Relaxed structures: Zr2SeTe3

One point defect at a time was put into Zr2SeTe3: Te vacancy (site 1 of 3); Te vacancy (site 3 of 3); Se interstitial. The perfect cell has 24 atoms. Its lattice was held, and the atoms relaxed.

A neutral Te vacancy (site 1 of 3) in Zr2SeTe3 (P3m1), 24-atom cell, relaxed in PBE+D3(BJ) (VASP):
{"group": "P3m1", "cell": {"a": 7.627, "c": 13.39}, "sites": [["Se", "1c", "2/3", "1/3", 0.1186], ["Se", "3d", 0.1659, 0.3317, 0.1173], ["Te", "1a", 0, 0, 0.66], ["Te", "1c", "2/3", "1/3", 0.3781], ["Te", "3d", 0.1662, 0.3324, 0.379], ["Te", "3d", 0.5008, 0.0017, 0.899], ["Te", "3d", 0.5039, 0.0077, 0.6071], ["Zr", "1a", 0, 0, 0.2327], ["Zr", "1c", "2/3", "1/3", 0.7558], ["Zr", "3d", 0.0007, 0.5004, 0.2336], ["Zr", "3d", 0.191, 0.3819, 0.7506]]}

A neutral Te vacancy (site 3 of 3) in Zr2SeTe3 (P3m1), 24-atom cell, relaxed in PBE+D3(BJ) (VASP):
{"group": "P3m1", "cell": {"a": 7.627, "c": 13.39}, "sites": [["Se", "1a", 0, 0, 0.2204], ["Se", "3d", 0.0169, 0.5084, 0.1092], ["Te", "1b", "1/3", "2/3", 0.6107], ["Te", "1b", "1/3", "2/3", 0.8898], ["Te", "3d", 0.3321, 0.166, 0.8914], ["Te", "3d", 0.3338, 0.1669, 0.6106], ["Te", "3d", 0.5006, 0.0012, 0.3805], ["Zr", "1a", 0, 0, 0.7495], ["Zr", "1b", "1/3", "2/3", 0.238], ["Zr", "3d", 0.387, 0.1935, 0.2277], ["Zr", "3d", 0.5002, 0.0004, 0.751]]}

A neutral Se interstitial in Zr2SeTe3 (P3m1), 24-atom cell, relaxed in PBE+D3(BJ) (VASP):
25
Lattice="7.6273 0 0 -3.8137 6.6055 0 0 0 13.3903" pbc="T T T"
Se -0.258 1.208 1.316
Se -2.896 5.778 1.316
Se 4.068 0.068 1.684
Se -1.848 3.337 1.721
Se 2.093 3.489 1.684
Zr 1.961 1.132 2.992
Zr 0.068 4.443 3.244
Zr 5.754 1.22 3.413
Zr 3.933 4.373 3.413
Te 0.067 0.038 5.065
Te 3.752 0.02 5.136
Te 1.893 3.239 5.136
Te -1.818 3.354 5.286
Te 1.778 1.026 8.184
Te 5.604 1.037 8.213
Te -0.12 4.334 8.193
Te 3.699 4.334 8.213
Zr 1.771 3.233 10.057
Zr 5.602 3.234 10.11
Zr -0.129 6.523 10.057
Zr 3.692 6.535 10.083
Te 1.807 1.043 11.918
Te 5.564 1.015 11.943
Te 3.661 4.311 11.943
Te -0.118 4.335 11.963
